Crystal record: ZrAuGa (P63/mmc)

ZrAuGa was modelled from ZrAuGa (F-43m) by relaxing it anew from a structure of space group P63/mmc.

How was it computed?
Structure relaxed by r2SCAN in the program VASP. Also run on that structure: the hybrid HSE06 (VASP). Relaxed separately: PBEsol (Quantum ESPRESSO) and the machine-learned potential PET-OMat-S.

Computing times, on virtual CPUs of a shared Intel Xeon server
Method | k-points | One run
r2SCAN (VASP) | 10×10×6 | not given
r2SCAN (GPAW) | 10×10×6 | 2.7 min on 4 CPUs
PBEsol (Quantum ESPRESSO) | 10×10×6 | not given
rSCAN (GPAW) | 10×10×6 | 2.5 min on 4 CPUs
SCAN+rVV10 (VASP) | 10×10×6 | not given
HSE06 (VASP) | 10×10×6 | not given
sX-LDA (VASP) | 10×10×6 | not given
PET-OMat-S | n/a | under 1 s on 1 CPU
One run is the wall time to compute the 6-atom cell from scratch, at fixed geometry with those k-points, plus any analysis of its bands, orbitals and charges, which differs between methods. HSE06 (VASP) takes its exact exchange from every second k-point along each axis. sX-LDA (VASP) takes its exact exchange from every second k-point along each axis.

A machine-learned potential finds that this structure, once disturbed, distorts and gains at least 36 meV per atom. HSE06 tends to make a metal's bands too wide and its moments too large, so a GGA is often nearer to measurement. The density of states is a broadened average over interpolated bands, and can be 20% or more from the value at the Fermi level itself.

Where are the atoms?
The crystal is hexagonal, P63/mmc (No. 194), with a = 4.457 Å, c = 6.336 Å. Its sites are Ga 2d (2/3, 1/3, 1/4); Zr 2a (0, 0, 0); Au 2c (1/3, 2/3, 1/4).

What does the calculation predict?
Property | Method and value
Formation energy (eV/atom) | r2SCAN gives −0.639, PBEsol gives −0.637, PET-OMat-S gives −0.585
Volume per atom (Å³) | r2SCAN gives 18.17, PBEsol gives 17.71, PET-OMat-S gives 18.34
Bulk modulus (GPa) | PET-OMat-S gives 116
Density of states at E_F (states/eV per atom) | r2SCAN gives 0.73, HSE06 gives 0.53, PBEsol gives 0.75

It has no band gap in r2SCAN, and the states at the Fermi level are mainly Zr d. It has none in HSE06 or sX-LDA either. SCAN+rVV10 in the program VASP disagrees on the formation energy, giving −0.820 eV/atom.

What is known of its stability?
At 0 K, PET-OMat-S finds it unstable, with imaginary vibration at the zone centre (down to 50i cm⁻¹). In r2SCAN another structure, of space group P63mc, lies 59 meV/atom lower.